Relaxed structures: In2O3

In In2O3, one In atom in 12 was replaced by Zn, Zr or Ce. All runs used one cell of 30 atoms, in which the atoms and the lattice relaxed.

Zn substituting for In in In2O3 (R-3c), 1 in 12, spin-polarized, relaxed in PBEsol (VASP):
30
Lattice="-5.4886 0 0 2.7443 4.7533 0 0 0 -14.4969" pbc="T T T"
In 0 3.169 -14.168
O -1.931 0.177 -13.295
O -4.37 1.584 -13.295
O -1.932 2.992 -13.295
In 0 0 -12.414
In -2.744 1.584 -11.726
O -3.867 0.003 -10.856
O -0.813 1.403 -10.856
O -3.553 3.347 -10.856
In 0 3.169 -9.988
In 0 0 -9.273
O 0.814 1.775 -8.432
O -1.614 3.161 -8.432
O 0.801 4.571 -8.432
In -2.744 1.584 -7.574
In 0 3.169 -6.828
O -3.641 0.188 -6.021
O -1.087 1.506 -6.021
O -3.505 3.059 -6.021
Zn 0 0 -5.16
In -2.744 1.584 -4.51
O 0.799 1.397 -3.667
O -1.934 3.363 -3.667
O 1.135 4.747 -3.667
In 0 3.169 -2.805
In 0 0 -2.125
O -0.816 1.763 -1.238
O 1.625 3.165 -1.238
O -0.809 4.578 -1.238
In -2.744 1.584 -0.358

Zr substituting for In in In2O3 (R-3c), 1 in 12, relaxed in PBEsol (VASP):
30
Lattice="-5.5384 0 0 2.7692 4.7964 0 0 0 -14.6095" pbc="T T T"
In 0 3.198 -14.24
O -1.945 0.181 -13.406
O -4.409 1.594 -13.406
O -1.954 3.021 -13.406
In 0 0 -12.522
In -2.769 1.599 -11.824
O -3.901 0.007 -10.939
O -0.825 1.415 -10.939
O -3.582 3.375 -10.939
In 0 3.198 -10.118
In 0 0 -9.405
O 0.809 1.776 -8.476
O -1.635 3.208 -8.476
O 0.826 4.609 -8.476
In -2.769 1.599 -7.71
In 0 3.198 -6.986
O -3.668 0.178 -6.053
O -1.089 1.531 -6.053
O -3.551 3.087 -6.053
Zr 0 0 -5.21
In -2.769 1.599 -4.471
O 0.781 1.401 -3.714
O -1.947 3.42 -3.714
O 1.166 4.772 -3.714
In 0 3.198 -2.768
In 0 0 -2.005
O -0.836 1.793 -1.262
O 1.635 3.176 -1.262
O -0.799 4.624 -1.262
In -2.769 1.599 -0.33

Ce substituting for In in In2O3 (R-3c), 1 in 12, spin-polarized, relaxed in PBEsol (VASP):
30
Lattice="-5.568 0 0 2.784 4.8221 0 0 0 -14.6441" pbc="T T T"
In 0 3.215 -14.254
O -1.961 0.183 -13.422
O -4.429 1.606 -13.422
O -1.963 3.032 -13.422
In 0 0 -12.581
In -2.784 1.607 -11.858
O -0.823 1.429 -11
O 1.958 3.395 -11
O -1.135 4.82 -11
In 0 3.215 -10.165
In 0 0 -9.476
O 0.817 1.766 -8.556
O -1.663 3.231 -8.556
O 0.846 4.647 -8.556
In -2.784 1.607 -7.71
In 0 3.215 -7.072
O -3.475 0.165 -6.102
O -1.189 1.73 -6.102
O -3.688 2.927 -6.102
Ce 0 0 -5.321
In -2.784 1.607 -4.457
O 0.824 1.439 -3.621
O -1.95 3.389 -3.621
O 1.126 4.816 -3.621
In 0 3.215 -2.721
In 0 0 -2.016
O -0.824 1.788 -1.199
O 1.648 3.215 -1.199
O -0.824 4.642 -1.199
In -2.784 1.607 -0.333
